Crystal record: BaYCrO4 (Pnma)

The starting structure is that of BaLaGaO4 (P212121), with Ga replaced by Cr, and La replaced by Y.

VASP relaxed the atoms and the lattice in PBE+U, with PBE PAW potentials (O, Cr_pv, Y_sv, Ba_sv_GW), a 520 eV cutoff, Gaussian smearing of 0.05 eV, U = 3.7 eV on Cr d and 4×4×2 k-points along the computed cell's own vectors. r2SCAN was run once at that geometry, with no U, from the same starting spins. Its potential for Cr has the 3p shell in the core. The spins are collinear and spin–orbit coupling is left out, so no moment has an orbital part. An atom's moment is the part within a sphere round it, so the atoms' moments needn't add up to the cell's. In a test, such moments on V to Ni lay typically 0.2 to 0.4 μB from measured ordered moments. In a test, a search of spin orders like the one below ended with antiparallel spins for three in four known antiferromagnets, and with parallel ones for seven in eight ferromagnets.

Computing times, on virtual CPUs of a shared Intel Xeon server
Method | k-points | Work | Runs | Total CPU time
PBE+U (VASP) | 4×4×2 | 1 cell of 28 atoms, relaxed | 6 | 6.5 h
r2SCAN (VASP) | 4×4×2 | 1 cell of 28 atoms, fixed geometry | 1 | 1.8 h
A total includes any relaxation, mostly from another method's geometry, and further runs for band edges, spin states, other properties or references, whose cells and meshes can differ.

The PBE+U formation energy is against the pure elements, each relaxed by the same method but with no U on Cr. It includes the fitted corrections of Wang et al. (2021) that the Materials Project uses: −0.687 eV for each O and −1.999 eV for each Cr. In a test on known compounds, such values lay typically 0.05 eV per atom from measured enthalpies, and over 0.18 in one case of ten. It doesn't show whether the crystal is stable against other compounds.

Net spin moment of the 28-atom cell: PBE+U gives 0.00 μB, r2SCAN gives 0.00 μB
Formation energy: PBE+U gives −3.114 eV/atom
Volume: PBE+U gives 13.82 Å³ per atom

In PBE+U the state given has antiparallel spins that cancel, and a gap at the computed k-points. Its spins started with sizes of 4 μB on Cr. The crystal was first relaxed from a start with parallel spins, and two other patterns of signs were then tried at that geometry. The lower lay 25 meV per atom of Cr below the first state, so it was relaxed in its turn and is the one given. The first had parallel spins, with a net moment of 12.00 μB for this cell. An order that wasn't tried may lie lower. The relaxation kept the symmetry of the atoms and their starting spins. Any distortions of under 0.02 Å were then averaged out. The crystal started in the space group P212121 and ended in Pnma. That change may belong to this one state at 0 K, and need not be seen in a sample.

The crystal is orthorhombic (Pnma). Its 28-atom cell in JSON:
{"lattice_angstrom": [[5.7614, 0.0, 0.0], [0.0, 6.7221, 0.0], [0.0, 0.0, 9.9941]], "species": ["O", "O", "O", "O", "O", "O", "O", "O", "O", "O", "O", "O", "O", "O", "O", "O", "Cr", "Cr", "Cr", "Cr", "Y", "Y", "Y", "Y", "Ba", "Ba", "Ba", "Ba"], "fractional": [[0.5, 0.5872, 0.5831], [0.0, 0.9128, 0.4169], [0.5, 0.0872, 0.9169], [0.0, 0.4128, 0.0831], [0.2573, 0.541, 0.3088], [0.7573, 0.959, 0.6912], [0.7427, 0.041, 0.1912], [0.2427, 0.459, 0.8088], [0.25, 0.25, 0.5], [0.75, 0.25, 0.5], [0.75, 0.75, 0.0], [0.25, 0.75, 0.0], [0.7427, 0.541, 0.3088], [0.2427, 0.959, 0.6912], [0.2573, 0.041, 0.1912], [0.7573, 0.459, 0.8088], [0.5, 0.4305, 0.4228], [0.0, 0.0695, 0.5772], [0.5, 0.9305, 0.0772], [0.0, 0.5695, 0.9228], [0.5, 0.2496, 0.708], [0.0, 0.2504, 0.292], [0.5, 0.7496, 0.792], [0.0, 0.7504, 0.208], [0.5, 0.4135, 0.0764], [0.0, 0.0865, 0.9236], [0.5, 0.9135, 0.4236], [0.0, 0.5865, 0.5764]]}

Spin moments in μB, in the same order of atoms:
PBE+U: 0.00 0.00 0.00 0.00 −0.01 0.01 0.01 −0.01 0.00 0.00 0.00 0.00 −0.01 0.01 0.01 −0.01 2.86 −2.86 −2.86 2.86 0.01 −0.01 −0.01 0.01 0.00 0.00 0.00 0.00
r2SCAN: 0.02 −0.02 −0.02 0.02 0.00 0.00 0.00 0.00 0.00 0.00 0.00 0.00 0.00 0.00 0.00 0.00 2.76 −2.76 −2.76 2.76 0.01 −0.01 −0.01 0.01 0.00 0.00 0.00 0.00